Relaxed structures: WSSe

In a sheet of WSSe, every W atom was replaced by Nb, Mo or Sn. Each began in the structure of WSSe, and the atoms and the in-plane lattice relaxed within its symmetry.

A sheet of WSSe, relaxed in LDA (VASP):
3
Lattice="3.1912 0 0 -1.5956 2.7636 0 0 0 16.261" pbc="T T F"
Se 1.596 0.921 6.514
W 0 1.842 8.218
S 1.596 0.921 9.748

A sheet of SnSSe, unstable to distortion according to a learned potential, relaxed in LDA (VASP):
3
Lattice="3.6218 0 0 -1.8109 3.1366 0 0 0 16.3031" pbc="T T F"
Se 1.811 1.046 6.505
Sn 0 2.091 8.235
S 1.811 1.046 9.804

A sheet of SnSSe, held on the lattice of WSSe, relaxed in LDA (VASP):
3
Lattice="3.1912 0 0 -1.5956 2.7637 0 0 0 16.261" pbc="T T F"
Se 1.596 0.921 6.161
Sn 0 1.842 8.31
S 1.596 0.921 10.008
